Relaxed structures: ZrSnS4

In a sheet of ZrSnS4, every Zr atom was replaced by Ti or Hf. Each began in the structure of ZrSnS4, and the atoms and the in-plane lattice relaxed within its symmetry.

A sheet of TiSnS4, held on the lattice of ZrSnS4, relaxed in PBE (VASP):
6
Lattice="6.4765 0 0 0 3.679 0 0 0 15.9499" pbc="T T F"
S 2.096 0 6.572
S 5.518 1.839 6.617
Ti 0 0 7.975
Sn 3.238 1.839 7.975
S 0.958 1.839 9.333
S 4.381 0 9.377
